Pb2Zn5S7 (R3m)

Pb2Zn5S7 was built from Mg2Zn5S7 (R3m; itself made from ZnS by substitution) by replacing Mg by Pb.

How was it computed?
The geometry is from r2SCAN (our DFT code, 500 eV cutoff) under symmetry constraints. Values from the hybrid HSE06 (our DFT code) follow a separate relaxation.

Computing times, on virtual CPUs of a shared AMD EPYC server
Method | k-points | One run
r2SCAN (our DFT code) | 7×7×7 | 2.9 min on 1 CPU
MS1 (VASP) | 7×7×7 | not given
r2SCAN+rVV10 (our DFT code) | 7×7×7 | 1.7 min on 1 CPU
HSE06 (our DFT code) | 4×4×4 | 84 s on 4 CPUs
HISS (our DFT code) | 4×4×4 | 92 s on 4 CPUs
One run is the wall time to compute the 14-atom cell from scratch, at fixed geometry with those k-points, plus any analysis of its bands, orbitals and charges, which differs between methods. Semilocal runs correct the energies, forces and stresses of HSE06 (our DFT code) and HISS (our DFT code) for a coarse k-mesh, and a single run's time leaves them out.

An atom moved by 0.9 Å as the cell relaxed, so its bonds may not be those that it was built with. A machine-learned potential finds that this structure, once disturbed, distorts and gains at least 44 meV per atom. Spin-orbit coupling is left out of the properties listed below, though the crystal holds Pb. The formation energy's elemental references include the S8 molecule. The HSE06 k-mesh is coarse, which can put its gap about 0.1 eV off.

Where are the atoms?
The crystal is trigonal (R3m). Its primitive cell in fractional coordinates:
a, b, c = 3.872, 3.872, 24.828 Å; α, β, γ = 90°, 94.47°, 120°
Pb 0.4155 0.7077 0.1232
Pb 0.8737 0.4368 0.3106
S 0.0401 0.02 0.0601
S 0.4983 0.7492 0.2475
S 0.9579 0.479 0.4369
S 0.7084 0.8542 0.5626
S 0.1248 0.5624 0.6873
S 0.8744 0.9372 0.8116
S 0.6243 0.3122 0.9365
Zn 0.9757 0.9878 0.9635
Zn 0.6439 0.8219 0.4658
Zn 0.0601 0.5301 0.5902
Zn 0.8098 0.9049 0.7147
Zn 0.5597 0.2798 0.8395

What does the calculation predict?
Band gap (eV): r2SCAN gives 0.32, HSE06 gives 0.78
Formation energy (eV/atom): r2SCAN gives −0.805, HSE06 gives −0.760
Volume per atom (Å³): r2SCAN gives 22.94, HSE06 gives 23.34
Harmonic-mean electron mass (m_e): r2SCAN gives 1.047, HSE06 gives 1.036

In r2SCAN the gap is indirect; the valence edge is mainly S p; the conduction edge is mainly Pb p and S p.

What is known of its stability?
At 0 K, r2SCAN finds a vibration that is very soft or unstable.